Relaxed structures: Cs4CrTe4

Films of Cs4CrTe4 with (110) faces were cut to different thicknesses. Each has the bulk's composition, and bare surfaces. Indices refer to the conventional cell of the ordered crystal (I-42m). The in-plane lattice was held at the bulk's, and all atoms relaxed.

Cs4CrTe4 (I-42m), spin-polarized, relaxed in r2SCAN (VASP):
{"group": "I-42m", "cell": {"a": 7.65, "c": 15.181}, "sites": [["Cr", "2a", 0, 0, 0], ["Cs", "8i", 0.1966, 0.1966, 0.6414], ["Te", "8i", 0.1909, 0.1909, 0.9]]}

The (110) surface of Cs4CrTe4 (I-42m), 5.3 Å film, spin-polarized, relaxed in r2SCAN (VASP):
9
Lattice="9.3197 0.0153 0 -3.0546 8.8049 0 0 0 17.1673" pbc="T T F"
Cs 7.418 1.366 6.303
Te 4.324 3.564 6.561
Cs 3.238 0.516 8.584
Te 0.649 3.362 8.584
Cr 3.046 4.471 8.584
Cs 6.845 5.592 8.584
Te 3.304 7.1 8.584
Te 4.324 3.564 10.606
Cs 7.418 1.366 10.864

The (110) surface of Cs4CrTe4 (I-42m), 5.3 Å film, spin-polarized, relaxed in PBEsol (Quantum ESPRESSO):
9
Lattice="9.1451 0.0038 0 -3.008 8.6363 0 0 0 17.1673" pbc="T T F"
Cs 7.271 1.335 6.36
Te 4.242 3.487 6.592
Cs 3.186 0.507 8.584
Te 0.627 3.281 8.584
Cr 2.978 4.384 8.584
Cs 6.707 5.464 8.584
Te 3.246 6.968 8.584
Te 4.242 3.487 10.576
Cs 7.271 1.335 10.807

The (110) surface of Cs4CrTe4 (I-42m), 10.6 Å film, spin-polarized, relaxed in r2SCAN (VASP):
18
Lattice="9.3197 0.0153 0 -3.0546 8.8049 0 0 0 22.4612" pbc="T T F"
Cs 7.427 1.36 6.303
Te 4.381 3.524 6.464
Te 0.672 3.515 8.424
Cr 3.093 4.438 8.418
Te 3.167 7.028 8.424
Cs 3.082 0.504 8.711
Cs 6.804 5.744 8.711
Te 4.345 3.549 10.548
Cs 7.595 1.24 10.74
Cs 1.408 5.635 11.722
Te -1.842 7.944 11.914
Cs 3.672 1.334 13.75
Cs 6.215 4.914 13.75
Cr 9.28 0.043 14.043
Te 0.035 2.618 14.037
Te 3.804 7.925 14.037
Te -1.807 7.918 15.998
Cs 1.24 5.754 16.158

The (110) surface of Cs4CrTe4 (I-42m), 10.6 Å film, spin-polarized, relaxed in PBEsol (Quantum ESPRESSO):
18
Lattice="9.1451 0.0038 0 -3.008 8.6363 0 0 0 22.4612" pbc="T T F"
Cs 7.286 1.324 6.428
Te 4.306 3.441 6.554
Te 0.644 3.432 8.488
Cr 3.027 4.35 8.48
Te 3.109 6.902 8.488
Cs 3.033 0.496 8.765
Cs 6.668 5.613 8.765
Te 4.254 3.478 10.582
Cs 7.444 1.212 10.759
Cs 1.368 5.528 11.702
Te -1.823 7.794 11.879
Cs 3.599 1.293 13.696
Cs 6.101 4.816 13.696
Cr 9.103 0.034 13.982
Te 0.041 2.582 13.974
Te 3.713 7.752 13.974
Te -1.771 7.758 15.907
Cs 1.21 5.64 16.034

The (110) surface of Cs4CrTe4 (I-42m), 15.9 Å film, spin-polarized, relaxed in r2SCAN (VASP):
27
Lattice="9.3197 0.0153 0 -3.0546 8.8049 0 0 0 27.7552" pbc="T T F"
Cs 7.473 1.327 6.184
Te 4.433 3.486 6.452
Te 0.685 3.508 8.343
Te 3.179 7.018 8.343
Cr 3.105 4.429 8.374
Cs 3.112 0.506 8.666
Cs 6.812 5.716 8.666
Te 4.311 3.573 10.533
Cs 7.552 1.271 10.584
Cs 1.384 5.652 11.673
Te -1.833 7.937 11.825
Cr 9.288 0.038 13.878
Cs 3.627 1.474 13.878
Te -0.07 2.584 13.878
Cs 6.067 4.91 13.878
Te 3.802 8.036 13.878
Te -1.833 7.937 15.93
Cs 1.384 5.652 16.083
Cs 7.552 1.271 17.171
Te 4.311 3.573 17.222
Cs 3.112 0.506 19.09
Cs 6.812 5.716 19.09
Te 0.685 3.508 19.412
Cr 3.105 4.429 19.382
Te 3.179 7.018 19.412
Te 4.433 3.486 21.304
Cs 7.473 1.327 21.571

The (110) surface of Cs4CrTe4 (I-42m), 15.9 Å film, spin-polarized, relaxed in PBEsol (Quantum ESPRESSO):
27
Lattice="9.1451 0.0038 0 -3.008 8.6363 0 0 0 27.7552" pbc="T T F"
Cs 7.327 1.295 6.374
Te 4.352 3.409 6.598
Te 0.656 3.424 8.473
Cr 3.037 4.342 8.495
Te 3.12 6.894 8.473
Cs 3.062 0.497 8.778
Cs 6.676 5.585 8.778
Te 4.225 3.499 10.623
Cs 7.402 1.242 10.67
Cs 1.348 5.542 11.721
Te -1.803 7.781 11.849
Cr 9.115 0.025 13.878
Cs 3.558 1.431 13.878
Te -0.061 2.551 13.878
Cs 5.958 4.81 13.878
Te 3.709 7.858 13.878
Te -1.803 7.781 15.906
Cs 1.348 5.542 16.035
Cs 7.402 1.242 17.085
Te 4.225 3.499 17.133
Cs 3.062 0.497 18.977
Cs 6.676 5.585 18.977
Te 0.656 3.424 19.282
Cr 3.037 4.342 19.261
Te 3.12 6.894 19.282
Te 4.352 3.409 21.157
Cs 7.327 1.295 21.381

The (110) surface of Cs4CrTe4 (I-42m), 21.2 Å film, spin-polarized, relaxed in r2SCAN (VASP):
36
Lattice="9.3197 0.0153 0 -3.0546 8.8049 0 0 0 33.0491" pbc="T T F"
Cs 7.509 1.301 6.121
Te 4.474 3.457 6.412
Te 0.711 3.49 8.278
Cr 3.132 4.411 8.318
Te 3.204 6.999 8.278
Cs 3.136 0.49 8.634
Cs 6.835 5.698 8.634
Cs 7.564 1.262 10.521
Te 4.324 3.564 10.488
Cs 1.395 5.644 11.596
Te -1.822 7.929 11.798
Cr 9.276 0.046 13.835
Cs 3.614 1.47 13.83
Te -0.083 2.592 13.812
Cs 6.067 4.924 13.83
Te 3.79 8.045 13.812
Cs 1.324 5.695 15.928
Te -1.878 7.969 15.91
Cs 7.511 1.3 17.121
Te 4.309 3.574 17.139
Cs 2.934 0.514 19.22
Te 0.657 3.635 19.237
Cr 3.089 4.441 19.214
Cs 6.746 5.88 19.22
Te 3.05 7.002 19.237
Te 4.365 3.534 21.251
Cs 7.582 1.25 21.453
Cs 1.377 5.657 22.528
Te -1.863 7.958 22.561
Cs 3.703 1.288 24.415
Cs 6.268 4.9 24.415
Cr -0.001 0.001 24.732
Te 0.072 2.589 24.771
Te 3.844 7.9 24.771
Te -1.713 7.852 26.637
Cs 1.322 5.696 26.928

The (110) surface of Cs4CrTe4 (I-42m), 21.2 Å film, spin-polarized, relaxed in PBEsol (Quantum ESPRESSO):
36
Lattice="9.1451 0.0038 0 -3.008 8.6363 0 0 0 33.0491" pbc="T T F"
Cs 7.345 1.283 6.377
Te 4.371 3.395 6.604
Te 0.67 3.414 8.471
Cr 3.053 4.331 8.495
Te 3.134 6.883 8.471
Cs 3.074 0.487 8.794
Cs 6.69 5.577 8.794
Te 4.237 3.49 10.628
Cs 7.416 1.232 10.673
Cs 1.359 5.535 11.706
Te -1.791 7.772 11.872
Cr 9.114 0.026 13.895
Cs 3.555 1.42 13.881
Te -0.064 2.552 13.877
Cs 5.967 4.816 13.881
Te 3.707 7.86 13.877
Cs 1.305 5.573 15.948
Te -1.83 7.8 15.941
Cs 7.382 1.256 17.101
Te 4.246 3.483 17.108
Cs 2.898 0.496 19.168
Te 0.638 3.54 19.172
Cr 3.037 4.342 19.154
Cs 6.623 5.74 19.168
Te 3.005 6.872 19.172
Te 4.285 3.456 21.177
Cs 7.435 1.218 21.343
Cs 1.34 5.548 22.376
Te -1.84 7.806 22.421
Cs 3.621 1.257 24.255
Cs 6.143 4.807 24.255
Cr 9.129 0.015 24.554
Te 0.066 2.563 24.578
Te 3.739 7.734 24.578
Te -1.706 7.711 26.445
Cs 1.268 5.599 26.672
